Relaxed structures from a DFT study of interstitial Co in Ga2O3 (C2/m)

They can include metastable forms and reference structures, such as a clean host or a free molecule. Learned potentials proposed many of the starting structures, and made any amorphous part.

A periodic cell (CoGa32O48, charge +3, atomic moments summing to 3.9 μB), relaxed in r2SCAN:
81
Lattice="7.5168 1.5199 -5.6385 -6.1282 7.5993 -0.0024 4.7396 7.5993 5.6432" pbc="T T T"
Ga 5.296 6.059 -4.663
Ga 5.3 3.017 -4.634
O 7.178 3.044 -4.284
O 1.081 7.567 -4.229
Ga 2.044 9.132 -3.968
Ga 8.169 4.547 -3.92
Ga 2.274 6.182 -3.917
O 4.887 1.495 -3.459
O 4.834 4.544 -3.514
O 4.838 7.555 -3.488
O 8.704 7.555 -2.19
O 2.54 9.181 -2.198
O 2.645 3.02 -2.121
O 2.639 6.13 -2.136
O 2.528 12.179 -2.141
Ga 5.328 4.567 -1.743
Ga 5.336 7.582 -1.711
Ga -0.785 9.145 -1.68
Ga 5.401 10.574 -1.724
Ga -0.606 6.124 -1.565
O 0.348 4.582 -1.352
O 6.336 6.076 -1.417
O 0.295 7.672 -1.384
O 6.389 9.07 -1.397
O 0.209 10.662 -1.41
O 6.303 12.135 -1.268
Ga 2.185 7.669 -1.055
Ga 8.307 9.093 -1.075
Ga 2.185 1.478 -1.043
Ga 2.229 4.578 -1.02
Ga 8.213 6.082 -1.013
Ga 2.097 10.662 -1.031
O -2.07 6.037 -0.43
O 4.039 7.683 -0.355
O -2.097 9.057 -0.353
O 10.199 9.099 -0.363
O 4.099 4.574 -0.323
O 4.083 10.67 -0.347
O 4.083 13.658 -0.332
O 8.147 13.685 0.247
O -4.151 7.576 0.335
O 8.17 10.595 0.312
O 1.964 3.046 0.379
O 1.97 6.102 0.371
O 8.15 7.556 0.366
O 2.014 9.202 0.37
O 1.734 12.179 0.429
Ga 4.495 12.157 0.74
Ga 3.77 6.192 1.021
Ga -2.263 7.561 1.032
Ga 3.919 9.149 1.021
Ga -2.358 10.548 1.012
Ga 3.922 15.216 1.024
O 5.671 6.279 1.322
O -0.46 10.454 1.336
O -0.349 4.528 1.377
O -0.358 7.539 1.365
O 5.819 9.229 1.408
Co -0.08 12.164 1.436
O 6.093 12.193 1.533
Ga 6.802 7.687 1.648
Ga 0.669 9.032 1.642
Ga 0.64 6.037 1.693
Ga 7.008 10.613 1.75
O 3.726 4.566 2.153
O 3.457 7.698 2.206
O -2.691 9.067 2.196
O 3.618 10.813 2.224
Ga 2.36 12.188 2.173
O 3.605 13.566 2.24
O 0.933 12.137 3.272
O 1.101 9.127 3.415
O 1.163 15.163 3.403
Ga -2.12 12.178 3.949
Ga 3.992 7.613 3.957
Ga 4.136 10.645 4.07
O 5.045 9.098 4.226
O -1.143 13.693 4.243
Ga 0.725 10.582 4.616
Ga 0.742 13.714 4.604
O 2.668 10.655 5.2

A periodic cell (CoGa32O48, charge +1, atomic moments summing to 1.9 μB), relaxed in r2SCAN:
81
Lattice="7.5168 1.5199 -5.6385 -6.1282 7.5993 -0.0024 4.7396 7.5993 5.6432" pbc="T T T"
O 3.414 6.1 -5.334
Ga 5.298 3.066 -4.611
Ga 5.299 6.086 -4.613
O 7.193 3.07 -4.245
O 1.086 7.614 -4.244
Ga 2.072 9.154 -3.971
Ga 8.207 4.575 -3.939
Ga 2.186 6.161 -3.942
O 4.872 4.579 -3.46
O 4.908 1.573 -3.445
O 4.886 7.589 -3.448
O 2.588 3.032 -2.158
O 2.583 6.12 -2.165
O 8.679 7.588 -2.191
O 2.55 9.164 -2.198
O 2.562 12.178 -2.17
Ga 5.362 4.571 -1.696
Ga 5.365 7.591 -1.675
Ga -0.749 9.149 -1.677
Ga 5.428 10.593 -1.736
Ga -0.638 6.158 -1.563
O 0.289 4.572 -1.405
O 6.37 6.082 -1.397
O 6.393 9.086 -1.374
O 0.24 10.667 -1.377
O 0.312 7.683 -1.33
O 6.319 12.155 -1.298
Ga 2.193 1.499 -1.033
Ga 2.191 4.574 -1.043
Ga 8.268 6.09 -1.023
Ga 2.198 7.651 -1.037
Ga 8.304 9.11 -1.046
Ga 2.143 10.661 -1.032
O -2.054 6.073 -0.361
O -2.07 9.098 -0.358
O 10.201 9.132 -0.353
O 4.103 10.607 -0.378
O 4.1 13.739 -0.381
O 4.064 4.567 -0.348
O 4.058 7.63 -0.339
O 1.979 6.093 0.346
O 8.155 10.629 0.334
O 1.858 12.176 0.337
O 1.984 3.046 0.352
O -4.121 7.588 0.351
O 8.14 7.594 0.355
O 2.015 9.164 0.358
Ga 4.37 12.172 0.648
Ga 3.833 6.103 1.027
Ga -2.241 7.587 1.037
Ga -2.289 10.613 1.009
Ga 3.914 15.263 1.048
Ga 3.905 9.099 1.066
O -0.321 4.56 1.372
O 5.725 6.159 1.356
O -0.336 7.59 1.386
O 5.817 9.156 1.411
O -0.413 10.568 1.388
O 6.008 12.181 1.452
Ga 0.406 12.162 1.551
Ga 0.67 6.08 1.684
Ga 6.809 7.619 1.664
Ga 0.683 9.104 1.654
Ga 6.924 10.605 1.713
O 3.531 4.554 2.167
O 3.485 7.59 2.211
O -2.651 9.103 2.18
Co 2.799 12.189 2.2
O 3.499 13.912 2.342
O 3.442 10.433 2.356
O 1.063 9.121 3.444
O 1.024 12.146 3.367
O 1.137 15.191 3.433
Ga -2.101 12.191 3.906
Ga 4.004 7.602 3.966
Ga 4.081 10.597 4.076
O 5.045 9.078 4.311
O -1.12 13.689 4.252
Ga 0.757 10.628 4.603
Ga 0.781 13.692 4.592
O 2.673 10.657 5.285

A periodic cell (CoGa64O96, charge +1, atomic moments summing to 1.9 μB), relaxed in r2SCAN:
161
Lattice="0 -12.1589 0 10.8679 0 5.6456 -2.7772 -6.0795 11.2817" pbc="T T T"
O -0.292 -7.592 1.385
O -0.291 -4.565 1.382
Ga 0.441 -12.159 1.576
Ga 0.71 -9.102 1.672
Ga 0.712 -6.078 1.668
Ga 0.713 -3.055 1.674
Co 2.842 -12.145 2.203
O 3.564 -7.567 2.208
O 3.56 -4.583 2.209
O 3.518 -10.411 2.351
O 3.485 -1.744 2.357
O 1.089 -12.16 3.381
O 1.144 -9.124 3.449
O 1.177 -6.079 3.444
O 1.135 -3.036 3.454
Ga 4.041 -7.579 3.976
Ga 4.041 -4.572 3.976
Ga 4.107 -10.577 4.095
Ga 4.101 -1.576 4.091
O 5.047 -12.158 4.249
O 5.079 -9.062 4.322
O 5.048 -6.076 4.279
O 5.078 -3.088 4.318
Ga 0.785 -13.69 4.611
Ga 6.956 -12.158 4.621
Ga 0.787 -10.627 4.61
Ga 6.97 -9.086 4.626
Ga 0.807 -7.596 4.597
Ga 6.959 -6.077 4.606
Ga 0.806 -4.561 4.599
Ga 6.969 -3.07 4.626
O 2.69 -13.665 5.302
O 8.829 -12.158 5.318
O 2.69 -10.65 5.299
O 8.824 -9.1 5.311
O 2.701 -7.606 5.277
O 8.84 -6.079 5.304
O 2.702 -4.548 5.276
O 8.824 -3.058 5.311
O 0.634 -12.156 5.983
O 6.745 -10.637 6.013
O 0.641 -9.119 6
O 6.783 -7.583 6.011
O 0.65 -6.076 5.996
O 6.783 -4.574 6.011
O 0.639 -3.033 6.003
O 6.747 -1.522 6.013
Ga 2.513 -12.158 6.703
Ga 8.601 -10.615 6.707
Ga 2.524 -9.124 6.681
Ga 8.666 -7.588 6.708
Ga 2.539 -6.077 6.651
Ga 8.668 -4.571 6.708
Ga 2.523 -3.03 6.68
Ga 8.602 -1.547 6.707
O -1.686 -13.677 7.029
O 4.427 -12.157 7.017
O -1.685 -10.628 7.026
O 10.496 -10.567 7.018
O 4.43 -9.118 7.03
O -1.672 -7.584 7.036
O 4.433 -6.077 7.034
O -1.672 -4.563 7.037
O 4.43 -3.037 7.029
O 10.495 -1.592 7.024
Ga -0.688 -15.193 7.321
Ga 5.422 -13.675 7.334
Ga -0.696 -12.152 7.307
Ga 5.422 -10.638 7.335
Ga -0.687 -9.111 7.317
Ga 5.441 -7.596 7.302
Ga -0.662 -6.072 7.329
Ga 5.442 -4.556 7.303
O 2.163 -7.594 7.816
O 2.163 -4.561 7.814
O 2.159 -13.68 7.856
O 8.304 -12.16 7.859
O 2.158 -10.636 7.854
O 8.258 -9.1 7.866
O 8.3 -6.08 7.865
O 8.258 -3.062 7.866
O -0.212 -15.208 9.095
O 5.926 -13.671 9.093
O -0.204 -12.156 9.078
O 5.926 -10.647 9.094
O -0.211 -9.103 9.093
O 5.88 -7.593 9.087
O -0.195 -6.077 9.111
O 5.882 -4.568 9.087
Ga 2.697 -7.638 9.545
Ga 2.698 -4.523 9.542
Ga 2.65 -13.674 9.624
Ga 8.75 -12.161 9.64
Ga 2.647 -10.65 9.623
Ga 8.777 -9.121 9.626
Ga 8.781 -6.084 9.631
Ga 8.779 -3.045 9.625
O 3.663 -15.181 9.909
O 9.757 -13.673 9.919
O 3.648 -12.161 9.912
O 9.76 -10.648 9.912
O 3.66 -9.141 9.911
O 9.772 -7.604 9.921
O 9.77 -4.563 9.925
O 3.596 -6.08 9.976
Ga 5.575 -15.192 10.242
Ga -0.576 -13.676 10.233
Ga -0.575 -10.637 10.231
Ga 5.572 -9.127 10.243
Ga -0.621 -16.716 10.253
Ga 5.554 -12.159 10.258
Ga -0.62 -7.597 10.251
Ga 5.557 -6.08 10.253
O 1.364 -16.673 10.886
O 7.453 -15.195 10.939
O 1.317 -13.68 10.935
O 1.316 -10.633 10.935
O 7.452 -9.123 10.939
O 1.361 -7.64 10.889
O 7.449 -6.081 10.938
O 7.433 -12.157 10.953
O -0.732 -15.215 11.643
O 5.387 -13.679 11.644
O -0.74 -12.156 11.629
O 5.384 -10.635 11.645
O -0.736 -9.1 11.64
O 5.414 -7.613 11.629
O -0.898 -6.077 11.614
O 5.416 -4.545 11.628
Ga 1.616 -6.076 11.919
Ga 1.161 -15.147 12.339
Ga 7.272 -13.677 12.343
Ga 1.145 -12.154 12.323
Ga 7.271 -10.638 12.344
Ga 1.153 -9.159 12.343
Ga 7.299 -7.599 12.328
Ga 7.3 -4.558 12.328
O 3.074 -15.203 12.681
O 3.054 -12.153 12.657
O 3.067 -9.098 12.685
O 3.254 -6.073 12.729
Ga 4.17 -16.653 12.995
Ga 4.061 -13.662 12.956
Ga 4.055 -10.639 12.954
Ga 4.169 -7.649 12.996
O 6.899 -15.203 13.492
O 6.916 -12.157 13.502
O 6.9 -9.111 13.492
O 6.889 -6.079 13.479
O 4.549 -13.667 14.724
O 4.546 -10.645 14.722
O 4.562 -16.699 14.772
O 4.564 -7.614 14.772
Ga 7.367 -15.191 15.268
Ga 7.391 -12.159 15.275
Ga 7.367 -9.126 15.268
Ga 7.352 -6.079 15.253
O 8.352 -16.718 15.544
O 8.352 -7.598 15.548
O 8.386 -13.684 15.558
O 8.387 -10.633 15.556

A periodic cell (CoGa32O48, atomic moments summing to 1 μB), relaxed in r2SCAN:
81
Lattice="7.5168 1.5199 -5.6385 -6.1282 7.5993 -0.0024 4.7396 7.5993 5.6432" pbc="T T T"
O 3.456 6.087 -5.314
Ga 5.366 6.046 -4.66
Ga 5.325 3.052 -4.597
O 1.044 7.59 -4.352
O 7.233 3.066 -4.348
Ga 2.061 9.115 -4.142
Ga 8.268 4.543 -3.982
Ga 2.13 6.142 -3.989
O 4.968 4.577 -3.452
O 5.188 7.557 -3.476
O 4.991 1.536 -3.437
Co 3.576 8.137 -2.665
O 2.609 3.062 -2.222
O 2.604 6.082 -2.196
O 8.703 7.614 -2.206
O 2.214 9.247 -2.209
O 2.591 12.173 -2.211
Ga 5.4 4.605 -1.674
Ga -0.692 6.06 -1.7
Ga -0.621 9.145 -1.681
Ga 5.419 10.625 -1.682
Ga 5.541 7.629 -1.547
O 0.327 4.557 -1.398
O 0.281 7.573 -1.358
O 6.431 12.145 -1.386
O 6.465 6.076 -1.346
O 6.5 9.168 -1.343
O 0.266 10.711 -1.324
Ga 2.265 1.529 -1.104
Ga 8.373 6.089 -1.059
Ga 2.225 4.555 -1.037
Ga 8.391 9.147 -1.05
Ga 2.175 10.71 -1.001
Ga 2.123 7.576 -0.882
O -2.006 6.072 -0.386
O -1.98 9.141 -0.383
O 10.242 9.13 -0.352
O 4.091 10.637 -0.364
O 4.102 13.676 -0.369
O 4.097 4.59 -0.34
O 4.146 7.595 -0.23
O -4.048 7.634 0.228
O 2.071 3.036 0.335
O 8.179 7.612 0.339
O 2.034 6.073 0.384
O 2.043 9.137 0.382
O 8.197 10.661 0.355
O 2.058 12.176 0.36
Ga -2.154 7.617 0.961
Ga -2.18 10.646 1.023
Ga 3.963 12.169 1.036
Ga 3.902 15.2 1.046
Ga 3.938 6.082 1.094
Ga 3.94 9.126 1.076
O -0.249 4.532 1.341
O 5.85 6.093 1.394
O -0.263 7.624 1.36
O 5.855 9.149 1.382
O -0.285 10.657 1.393
O 5.868 12.202 1.369
Ga 6.845 7.62 1.645
Ga 0.676 6.076 1.677
Ga 0.711 9.143 1.69
Ga 6.854 10.676 1.652
Ga 0.719 12.175 1.658
O 3.572 4.552 2.213
O 3.548 7.608 2.24
O -2.548 9.103 2.171
O 3.596 10.657 2.198
O 3.559 13.673 2.187
O 1.224 9.143 3.44
O 1.201 12.158 3.424
O 1.246 15.202 3.385
Ga 4.065 7.603 3.989
Ga 4.07 10.631 3.971
Ga -2.066 12.157 3.982
O 5.082 9.118 4.23
O -1.059 13.68 4.24
Ga 0.823 10.65 4.59
Ga 0.856 13.688 4.551
O 2.729 10.642 5.266

A periodic cell (CoGa32O48, atomic moments summing to 1 μB), relaxed in r2SCAN:
81
Lattice="7.5168 1.5199 -5.6385 -6.1282 7.5993 -0.0024 4.7396 7.5993 5.6432" pbc="T T T"
O 3.381 6.062 -5.249
Ga 5.31 3.044 -4.608
Ga 5.28 6.081 -4.546
O 7.209 3.057 -4.278
O 1.131 7.633 -4.328
Ga 2 6.053 -3.965
Ga 2.078 9.148 -3.961
O 4.958 1.499 -3.465
O 4.935 4.546 -3.436
O 4.915 7.597 -3.384
O 2.585 3 -2.221
O 2.523 6.065 -2.214
O 8.718 7.592 -2.226
O 2.571 9.117 -2.208
O 2.575 12.136 -2.237
Ga 5.431 4.539 -1.669
Ga -0.721 9.096 -1.687
Ga 5.435 10.614 -1.678
Ga 5.434 7.579 -1.635
Ga -0.631 6.068 -1.509
O 6.439 6.056 -1.39
O 6.436 9.101 -1.379
O 0.289 10.614 -1.403
O 6.413 12.137 -1.392
O 0.326 4.52 -1.33
O 0.319 7.618 -1.33
Ga 2.225 4.529 -1.074
Ga 8.352 6.061 -1.085
Ga 2.218 7.598 -1.058
Ga 8.345 9.116 -1.078
Ga 2.2 10.624 -1.065
Ga 2.188 1.517 -1.036
O 4.079 4.538 -0.383
O 4.074 7.588 -0.362
O -2.046 9.091 -0.372
O 10.228 9.142 -0.379
O 4.105 10.6 -0.375
O 4.096 13.655 -0.406
O -2.05 6.075 -0.221
O 2.04 3.022 0.339
O 2.013 6.067 0.335
O 8.187 7.599 0.3
O 2.041 9.118 0.346
O 8.176 10.619 0.338
O 2.048 12.12 0.292
O -4.107 7.618 0.378
Ga 3.859 6.069 1.032
Ga 3.924 9.099 1.037
Ga -2.204 10.624 1.02
Ga 3.971 12.102 0.958
Ga 3.973 15.23 0.951
Ga -2.207 7.59 1.084
O 5.736 6.065 1.285
O -0.297 10.641 1.34
O 5.867 12.078 1.321
O -0.313 4.563 1.388
O -0.295 7.607 1.397
O 5.838 9.066 1.363
Ga 0.703 3.051 1.639
Ga 6.823 7.522 1.609
Ga 0.711 9.13 1.649
Ga 0.671 12.187 1.591
Ga 0.694 6.08 1.658
Ga 6.854 10.574 1.652
O 3.953 13.675 2.132
O 3.53 4.537 2.173
O 3.52 7.597 2.192
O -2.564 9.118 2.194
O 3.565 10.635 2.183
Co 2.253 13.593 2.802
O 1.175 9.133 3.425
O 0.978 12.182 3.463
O 1.022 15.149 3.465
Ga 4.04 7.619 3.945
Ga -2.091 12.136 3.924
Ga 4.009 10.653 3.965
O 5.021 9.139 4.257
O -1.163 13.676 4.273
Ga 0.789 10.623 4.615
Ga 0.685 13.673 4.768
O 2.676 10.665 5.276

A periodic cell (CoGa32O48, charge +2, atomic moments summing to 2.9 μB), relaxed in r2SCAN:
81
Lattice="7.5168 1.5199 -5.6385 -6.1282 7.5993 -0.0024 4.7396 7.5993 5.6432" pbc="T T T"
O 3.422 6.076 -5.313
Ga 5.301 6.055 -4.605
Ga 5.153 3.026 -4.514
O 7.272 2.878 -4.31
O 1.16 7.759 -4.318
Ga 8.181 4.519 -4.025
Ga 2.074 6.116 -4.026
Ga 2.4 9.135 -3.735
O 4.891 7.619 -3.49
O 4.835 1.487 -3.377
O 4.951 4.559 -3.422
O 2.551 3.052 -2.258
O 2.511 6.095 -2.256
O 8.711 7.585 -2.247
O 2.542 12.126 -2.25
O 2.692 9.127 -2.029
Ga -0.669 6.046 -1.675
Ga 5.421 7.612 -1.716
Ga 5.408 10.643 -1.682
Ga 5.427 4.569 -1.649
Ga -0.684 9.112 -1.648
O 0.246 4.486 -1.406
O 6.419 6.094 -1.374
O 0.307 7.589 -1.431
O 6.423 9.125 -1.393
O 0.302 10.639 -1.432
O 6.387 12.188 -1.431
Ga 2.269 1.588 -1.08
Ga 2.161 4.555 -1.111
Ga 8.346 6.067 -1.119
Ga 8.378 9.119 -1.136
Ga 2.18 7.561 -1.01
Ga 2.176 10.682 -0.988
O 4.063 4.543 -0.381
O -2.034 6.106 -0.384
O 4.088 7.564 -0.419
O -2.046 9.083 -0.365
O 4.092 10.664 -0.344
O 4.095 13.702 -0.35
O 10.187 9.139 -0.213
O 8.216 7.597 0.239
O 2.024 3.025 0.327
O 1.974 6.029 0.274
O -4.203 7.599 0.281
O 1.97 9.141 0.328
O 8.085 10.629 0.341
O 2.013 12.187 0.344
Ga 3.856 6.058 0.942
Ga -2.135 7.593 1.008
Ga 3.838 9.115 0.954
Ga 3.908 12.162 1.037
Ga -2.24 10.639 1.058
Ga 3.875 15.192 1.093
O -0.328 10.631 1.339
O -0.32 4.534 1.364
O 5.815 6.119 1.435
O -0.274 7.587 1.356
O 5.791 9.06 1.426
O 5.805 12.203 1.35
Ga 6.969 7.601 1.496
Ga 0.706 6.051 1.636
Ga 6.738 10.648 1.63
Ga 0.665 12.149 1.649
Ga 0.69 9.124 1.668
O 3.442 7.58 2.032
O 3.557 4.581 2.174
O -2.633 9.074 2.175
O 3.563 10.615 2.171
O 3.538 13.689 2.205
Co 5.049 7.589 2.953
O 1.176 9.138 3.43
O 1.188 12.125 3.41
O 1.027 15.195 3.371
Ga -2.136 12.206 3.948
Ga 3.94 10.572 3.956
O 5.038 9.085 4.303
O -1.083 13.714 4.318
Ga 0.764 10.618 4.596
Ga 0.886 13.606 4.566
O 2.671 10.592 5.317
Ga 4.498 7.618 5.384

A periodic cell (CoGa32O48, charge +4, atomic moments summing to 1 μB), relaxed in r2SCAN:
81
Lattice="7.5168 1.5199 -5.6385 -6.1282 7.5993 -0.0024 4.7396 7.5993 5.6432" pbc="T T T"
O 3.367 6.087 -5.298
Ga 5.386 3.034 -4.606
Ga 5.278 6.094 -4.578
O 7.236 3.072 -4.286
O 1.036 7.592 -4.281
Ga 8.168 4.636 -3.966
Ga 2.005 6.06 -4.007
Ga 2.052 9.113 -4.016
O 4.858 1.548 -3.464
O 4.842 4.529 -3.475
O 4.905 7.639 -3.498
O 2.566 9.105 -2.27
O 2.492 6.045 -2.238
O 8.699 7.598 -2.222
O 2.559 12.177 -2.21
O 2.649 3.052 -2.014
Ga 5.382 7.674 -1.751
Ga 5.392 4.591 -1.701
Ga -0.739 6.062 -1.678
Ga -0.727 9.134 -1.676
Ga 5.304 13.59 -1.709
O 0.253 4.516 -1.499
O 6.378 6.139 -1.454
O 6.421 9.292 -1.52
O 6.418 12.016 -1.524
O 0.23 7.591 -1.361
O 0.253 10.663 -1.383
Ga 2.198 10.625 -1.168
Ga 8.262 6.067 -1.067
Ga 2.156 7.594 -1.127
Ga 2.133 1.501 -0.99
Ga 2.119 4.608 -0.98
Ga 8.408 9.025 -1.02
O 4.085 4.599 -0.353
O -2.09 6.059 -0.394
O 4.111 7.616 -0.405
O -2.07 9.12 -0.351
O 10.216 9.16 -0.368
Ga 5.888 10.683 -0.292
O 4.036 13.62 -0.349
O 4.055 10.672 -0.217
O 2.092 9.106 0.189
O 1.978 6.124 0.342
O -4.14 7.598 0.312
O 8.137 7.604 0.329
O 8.007 10.649 0.268
O 1.975 3.057 0.372
O 1.889 12.12 0.368
Ga -2.241 7.549 0.908
Ga -2.274 10.691 0.903
Ga 3.866 6.102 1.014
Ga 3.973 9.036 0.951
Ga 3.725 12.154 1.064
Ga 3.894 15.182 1.055
O -0.328 4.645 1.332
O 5.912 9.294 1.252
O 5.862 12.004 1.273
O 5.765 6.188 1.351
O -0.354 7.802 1.505
O -0.232 10.495 1.534
Ga 6.824 7.664 1.649
Ga 0.637 6.209 1.664
Ga 0.538 12.255 1.672
Ga 1.494 9.652 1.761
Ga 7.149 10.699 1.913
O 3.616 4.537 2.143
O -2.432 9.15 2.136
O 3.497 7.643 2.176
O 3.238 10.502 2.235
O 3.526 13.651 2.191
Co -0.811 9.111 2.78
O 0.986 9.124 3.435
O 1.134 12.163 3.409
O 1.115 15.228 3.416
Ga 4.043 7.546 3.945
Ga 3.993 10.6 3.983
O 5.013 9.1 4.166
O -1.165 13.587 4.231
Ga 0.744 13.691 4.552
Ga 0.841 10.755 4.665
O 2.664 10.606 5.287

A periodic cell (CoGa32O48, charge +2, atomic moments summing to 2.9 μB), relaxed in r2SCAN:
81
Lattice="7.5168 1.5199 -5.6385 -6.1282 7.5993 -0.0024 4.7396 7.5993 5.6432" pbc="T T T"
O 3.418 6.071 -5.286
Ga 5.33 3.052 -4.629
Ga 5.303 6.075 -4.598
O 7.223 3.042 -4.252
O 1.088 7.637 -4.265
Ga 8.215 4.561 -3.954
Ga 2.084 6.118 -3.97
Ga 2.104 9.137 -3.932
O 4.91 1.539 -3.484
O 4.936 4.551 -3.458
O 4.885 7.582 -3.448
O 2.614 3.083 -2.181
O 2.58 6.135 -2.201
O 8.665 7.636 -2.211
O 2.589 12.169 -2.19
O 2.574 9.149 -2.148
Ga 5.415 4.563 -1.679
Ga -0.713 6.136 -1.658
Ga 5.429 7.57 -1.715
Ga -0.74 9.152 -1.72
Ga 5.429 10.659 -1.71
O 6.428 6.072 -1.376
O 0.279 7.657 -1.363
O 0.282 10.646 -1.371
O 6.381 12.184 -1.37
O 0.347 4.659 -1.347
O 6.356 9.113 -1.332
Ga 2.241 4.617 -1.051
Ga 8.335 6.094 -1.055
Ga 2.262 1.544 -1.037
Ga 2.18 7.619 -1.033
Ga 8.258 9.091 -1.003
Ga 2.178 10.674 -1.027
O 4.088 4.62 -0.357
O -2.049 6.054 -0.36
O 4.114 7.619 -0.355
O -2.018 9.141 -0.35
O 10.214 9.164 -0.415
O 4.111 10.668 -0.354
O 4.088 13.704 -0.348
O 8.178 7.599 0.344
O 8.167 10.661 0.303
O 2.017 3.079 0.354
O 2.055 6.157 0.378
O -4.115 7.605 0.356
O 2.054 12.153 0.377
O 2.009 9.148 0.46
Ga 4.229 9.145 0.797
Ga 3.941 6.095 1.035
Ga -2.284 7.574 1.028
Ga -2.285 10.698 1.038
Ga 3.943 12.211 1.043
Ga 3.932 15.211 1.036
O -0.397 7.513 1.337
O -0.395 10.748 1.327
O -0.309 4.548 1.371
O 5.837 6.129 1.398
Ga 0.36 9.129 1.414
O 5.967 9.153 1.415
O 5.841 12.177 1.4
Ga 0.696 6.06 1.651
Ga 6.908 7.598 1.702
Ga 6.917 10.708 1.692
Ga 0.693 12.194 1.658
O 3.51 4.623 2.206
O -2.557 9.135 2.172
O 3.561 13.698 2.21
O 3.691 7.677 2.263
O 3.698 10.63 2.263
Co 2.545 9.158 2.592
O 0.865 9.121 3.331
O 1.187 12.127 3.419
O 1.224 15.199 3.467
Ga -2.124 12.176 3.963
Ga 4.182 7.591 4.1
Ga 4.184 10.712 4.098
O 5.113 9.15 4.306
O -1.048 13.638 4.274
Ga 0.746 10.687 4.632
Ga 0.848 13.661 4.587
O 2.703 10.613 5.227

A periodic cell (CoGa32O48, charge +4, net moment 1 μB), relaxed in HSE06:
81
Lattice="7.5168 1.5199 -5.6385 -6.1282 7.5993 -0.0024 4.7396 7.5993 5.6432" pbc="T T T"
O 3.413 6.087 -5.261
Ga 5.356 3.067 -4.656
Ga 5.318 6.067 -4.555
O 7.265 3.06 -4.332
O 1.112 7.58 -4.283
Ga 8.155 4.626 -3.96
Ga 2.049 6.044 -3.986
Ga 2.03 9.114 -3.924
O 5.041 1.513 -3.563
O 5.041 4.512 -3.398
O 4.994 7.594 -3.428
O 2.686 2.863 -2.155
O 2.536 6.04 -2.216
O 8.605 7.65 -2.235
O 2.62 9.111 -2.202
O 2.525 12.169 -2.214
Ga -2.043 9.104 -2.109
Ga 5.487 7.537 -1.677
Ga 5.483 10.646 -1.715
Ga 5.469 4.443 -1.615
Ga -0.659 6.175 -1.623
O 0.31 4.582 -1.427
O 6.399 12.18 -1.352
O 6.414 6.004 -1.332
O 6.379 9.101 -1.308
O 0.296 7.755 -1.246
O 0.298 10.463 -1.248
Ga 8.324 6.095 -1.079
Ga 2.24 7.571 -1.13
Ga 2.248 10.659 -1.113
Ga 2.203 4.585 -0.995
Ga 8.282 9.093 -0.973
Ga 1.806 1.523 -0.803
O 4.078 4.524 -0.351
O -2.053 6.115 -0.37
O 4.12 7.597 -0.354
O 10.202 9.101 -0.388
O 4.12 10.612 -0.357
O 4.097 13.679 -0.377
O -1.832 9.122 -0.29
Co 0.005 9.119 -0.007
O 1.843 9.117 0.282
O 2.004 3.04 0.354
O 2.051 6.103 0.352
O -4.125 7.629 0.354
O 8.178 7.557 0.353
O 8.174 10.66 0.405
O 2.05 12.136 0.369
Ga 4.292 9.116 0.812
Ga 3.918 6.048 0.997
Ga 3.889 12.203 1.025
Ga 3.971 15.166 0.985
Ga -2.241 7.583 1.106
Ga -2.232 10.664 1.124
O -0.284 7.783 1.25
O -0.282 10.478 1.249
O -0.288 4.639 1.333
O 5.809 6.056 1.427
O 5.786 12.095 1.447
O 5.967 9.076 1.474
Ga 0.662 6.196 1.619
Ga 0.659 12.067 1.623
Ga 6.893 7.5 1.668
Ga 6.873 10.653 1.691
Ga 2.007 9.139 2.104
O 3.592 4.593 2.217
O 3.419 7.778 2.154
O -2.614 9.128 2.197
O 3.414 10.49 2.177
O 3.614 13.703 2.236
O 1.118 12.141 3.41
O 1.304 15.351 3.462
O 1.088 9.13 3.581
Ga 3.972 7.587 3.95
Ga 3.956 10.743 3.972
Ga -2.055 12.197 3.986
O 4.879 9.165 4.164
O -1.059 13.749 4.193
Ga 0.842 13.643 4.617
Ga 0.761 10.678 4.665
O 2.681 10.688 5.299

A periodic cell (CoGa32O48, charge +3, net moment 4 μB), relaxed in HSE06:
81
Lattice="7.5168 1.5199 -5.6385 -6.1282 7.5993 -0.0024 4.7396 7.5993 5.6432" pbc="T T T"
O 3.395 6.052 -5.282
Ga 5.315 3.044 -4.699
Ga 5.288 6.043 -4.587
O 7.188 3.011 -4.252
O 1.061 7.586 -4.263
Ga 8.15 4.55 -3.986
Ga 2.035 6.052 -3.999
Ga 2.055 9.101 -3.972
O 4.825 1.49 -3.632
O 4.962 4.502 -3.44
O 4.91 7.546 -3.42
O 2.633 3.032 -2.154
O 2.509 6.083 -2.221
O 8.602 7.608 -2.238
O 2.519 9.105 -2.185
O 2.501 12.13 -2.215
Ga -0.948 9.094 -1.923
Ga 5.382 4.491 -1.657
Ga -0.748 6.098 -1.658
Ga 5.467 7.527 -1.695
Ga 5.483 10.641 -1.744
O 0.296 4.599 -1.405
O 6.394 5.995 -1.358
O 6.39 12.175 -1.393
O 0.181 7.703 -1.321
O 6.357 9.088 -1.314
O 0.183 10.487 -1.306
Ga 2.194 4.571 -1.051
Ga 8.302 6.065 -1.091
Ga 2.188 7.573 -1.101
Ga 2.205 10.641 -1.088
Ga 2.187 1.513 -1.01
Ga 8.276 9.078 -1.021
O 4.115 7.606 -0.361
O 10.216 9.102 -0.431
O 4.125 10.613 -0.376
O 4.07 13.641 -0.384
O 4.05 4.592 -0.345
O -2.069 6.041 -0.347
O -1.994 9.114 -0.349
O 2.016 6.156 0.346
O 8.163 7.532 0.307
O 8.159 10.656 0.323
O 1.991 3.046 0.36
O -4.128 7.593 0.358
Co -0.027 9.129 0.409
O 1.912 9.117 0.368
O 2.024 12.075 0.363
Ga 4.377 9.119 0.762
Ga 3.93 15.146 0.947
Ga 3.915 6.08 1.009
Ga 3.906 12.164 1.019
Ga -2.323 7.53 1.092
Ga -2.341 10.705 1.109
O -0.391 7.605 1.335
O -0.408 10.652 1.333
O -0.32 4.56 1.351
O 5.812 6.107 1.418
O 5.802 12.095 1.41
O 6.026 9.101 1.47
Ga 0.644 6.098 1.626
Ga 0.643 12.137 1.644
Ga 6.955 7.53 1.711
Ga 6.95 10.675 1.715
O 3.504 4.637 2.218
O 3.543 7.759 2.207
O -2.63 9.116 2.179
Ga 2.211 9.116 2.188
O 3.539 10.478 2.219
O 3.569 13.662 2.194
O 1.152 12.122 3.405
O 1.043 9.107 3.483
O 1.254 15.194 3.482
Ga 4.113 7.595 4.019
Ga 4.098 10.667 4.034
Ga -2.1 12.172 3.968
O -1.075 13.671 4.24
O 5.059 9.132 4.272
Ga 0.76 10.662 4.618
Ga 0.829 13.642 4.584
O 2.702 10.628 5.251
